ScNbSe4 (P-6m2)

ScNbSe4 was derived from ScNbTe4 (P-6m2; itself made from WSe2 by substitution) by replacing Te by Se.

Our DFT code relaxed the cell in PBE+D3(BJ), with our DFT code's soft PAW datasets, plane waves to 420 eV, Gaussian smearing of 0.1 eV. A copy was also relaxed with LDA (Quantum ESPRESSO).

Computing times, on virtual CPUs of a shared Intel Xeon (Granite Rapids) server
Method | k-points | One run
PBE+D3(BJ) (our DFT code) | 13×13×3 | 56 s on 1 CPU
LDA (Quantum ESPRESSO) | 13×13×3 | not given
r2SCAN+SOC (our DFT code) | 13×13×3 | 5.1 min on 2 CPUs
One run is the wall time to compute the 6-atom cell from scratch, at fixed geometry with those k-points, plus any analysis of its bands, orbitals and charges, which differs between methods.

The density of states is a broadened average over interpolated bands, and can be 20% or more from the value at the Fermi level itself.

The crystal is hexagonal (P-6m2). Its primitive cell in JSON:
{"lattice_angstrom": [[3.4621, 0.0, 0.0], [-1.731, 2.9982, 0.0], [0.0, 0.0, 12.8669]], "species": ["Sc", "Nb", "Se", "Se", "Se", "Se"], "fractional": [[0.6667, 0.3333, 0.5], [0.3333, 0.6667, 0.0], [0.3333, 0.6667, 0.6397], [0.6667, 0.3333, 0.1299], [0.3333, 0.6667, 0.3603], [0.6667, 0.3333, 0.8701]]}

Property | PBE+D3(BJ) | LDA
Formation energy (eV/atom) | −0.921 | −0.945
Volume per atom (Å³) | 22.26 | 21.52
Density of states at E_F (states/eV per atom) | 1.04 | 1.03
Highest phonon at Γ (cm⁻¹) | 280 | n/a

It has no band gap in PBE+D3(BJ), and the states at the Fermi level are mainly Se p and Nb d. Local-orbital vdW-DF in the program SIESTA disagrees on the volume per atom, giving 26.25 Å³.

At 0 K, PBE+D3(BJ) finds almost no stiffness against one strain, though PBE+D3(BJ) in the program VASP finds no imaginary vibration at the zone centre.